LiPbCrF6 (P-31c)

The starting structure is that of LiCaNiF6 (P-31c), with Ni replaced by Cr, and Ca replaced by Pb.

Method
VASP relaxed the atoms and the lattice in PBE+U, with PBE PAW potentials (Li_sv, F, Cr_pv, Pb_d), a 520 eV cutoff, Gaussian smearing of 0.05 eV, U = 3.7 eV on Cr d and 5×5×2 k-points along the computed cell's own vectors. r2SCAN was run once at that geometry, with no U, from the same starting spins. Its potential for Cr has the 3p shell in the core. The spins are collinear and spin–orbit coupling is left out, so no moment has an orbital part. An atom's moment is the part within a sphere round it, so the atoms' moments needn't add up to the cell's. In a test, such moments on V to Ni lay typically 0.2 to 0.4 μB from measured ordered moments. In a test, a search of spin orders like the one below ended with antiparallel spins for three in four known antiferromagnets, and with parallel ones for seven in eight ferromagnets.

Computing times, on virtual CPUs of a shared Intel Xeon server
Method | k-points | Work | Runs | Total CPU time
PBE+U (VASP) | 5×5×2 | 1 cell of 18 atoms, relaxed | 3 | 22 min
r2SCAN (VASP) | 5×5×2 | 1 cell of 18 atoms, fixed geometry | 1 | 30 min
A total includes any relaxation, mostly from another method's geometry, and further runs for band edges, spin states, other properties or references, whose cells and meshes can differ.

The PBE+U formation energy is against the pure elements, each relaxed by the same method but with no U on Cr. It includes the fitted corrections of Wang et al. (2021) that the Materials Project uses: −0.462 eV for each F and −1.999 eV for each Cr. In a test on known compounds, such values lay typically 0.05 eV per atom from measured enthalpies, and over 0.18 in one case of ten. It doesn't show whether the crystal is stable against other compounds.

Results
Property | Method and value
Net spin moment of the 18-atom cell | PBE+U gives 6.00 μB, r2SCAN gives 6.00 μB
Formation energy | PBE+U gives −3.005 eV/atom
Volume | PBE+U gives 14.36 Å³ per atom

In PBE+U the state given has parallel spins, and a gap at the computed k-points. Its spins started with sizes of 4 μB on Cr. The crystal was first relaxed from a start with parallel spins, and one other pattern of signs was then tried at that geometry. The first state is the one given. The other had antiparallel spins that cancel, and lay within 1 meV per atom of Cr of it, above or below. So small a difference leaves the true order open. The relaxation kept the symmetry of the atoms and their starting spins. Any distortions of under 0.02 Å were then averaged out.

Structure
The crystal is trigonal, P-31c (No. 163), with a = 5.300 Å, c = 10.623 Å. These and the sites are of the conventional cell, and the computed one has 18 atoms.

Element | Site | Position | Spin moment in PBE+U (μB) | Spin moment in r2SCAN (μB)
Li | 2c | 1/3, 2/3, 1/4 | 0.00 | 0.00
F | 12i | 0.3756, 0.0164, 0.1467 | 0.00 | 0.01
Cr | 2d | 2/3, 1/3, 1/4 | 2.91 | 2.87
Pb | 2b | 0, 0, 0 | 0.00 | 0.00